Crystal record: Ge3Sc2Se2Te4 (R3m)

Ge3Sc2Se2Te4 was modelled from Ge3Sb2Se2Te4 (R3m; itself made from Ge3Sb2Te6 by substitution) by replacing Sb by Sc.

VASP relaxed the cell in r2SCAN+rVV10, with PBE PAW potentials (Sc_sv, Ge_d, Se, Te), a 500 eV cutoff, Gaussian smearing of 0.1 eV. That geometry also served for the hybrid HSE06 (VASP). A copy was also relaxed with rev-vdW-DF2 (VASP).

Computing times, on virtual CPUs of a shared Intel Xeon server
Method | k-points | One run
r2SCAN+rVV10 (VASP) | 9×9×9 | 4.6 min on 16 CPUs
rev-vdW-DF2 (VASP) | 9×9×9 | 3.6 min on 12 CPUs
OFR2 (VASP) | 9×9×9 | 6.5 min on 6 CPUs
HSE06 (VASP) | 8×8×8 | 4.9 h on 16 CPUs
One run is the wall time to compute the 11-atom cell from scratch, at fixed geometry with those k-points, plus any analysis of its bands, orbitals and charges, which differs between methods. HSE06 (VASP) takes its exact exchange from every second k-point along each axis.

HSE06 tends to make a metal's bands too wide and its moments too large, so a GGA is often nearer to measurement. The density of states is a broadened average over interpolated bands, and can be 20% or more from the value at the Fermi level itself.

The crystal is trigonal (R3m). Its primitive cell in fractional coordinates:
a, b, c = 3.99, 3.99, 21.551 Å; α, β, γ = 90°, 95.31°, 120°
Ge 0.913 0.4565 0.3695
Ge 0.4588 0.7294 0.1881
Ge 0.2936 0.6468 0.9404
Se 0.9996 0.9998 0.9994
Se 0.7535 0.3768 0.1303
Sc 0.8296 0.9148 0.7443
Sc 0.3786 0.1893 0.5679
Te 0.1041 0.552 0.6561
Te 0.5478 0.2739 0.8216
Te 0.1992 0.0996 0.2987
Te 0.6604 0.8302 0.4906

Method | Formation energy (eV/atom) | Volume per atom (Å³) | Density of states within 0.4 eV of E_F (states/eV per atom)
r2SCAN+rVV10 | −0.671 | 26.86 | 0.19
HSE06 | n/a | n/a | 0.13
rev-vdW-DF2 | −0.624 | 26.69 | 0.24

It has no band gap in r2SCAN+rVV10, and the states at the Fermi level are mainly Sc d and Se p. It has none in HSE06 either.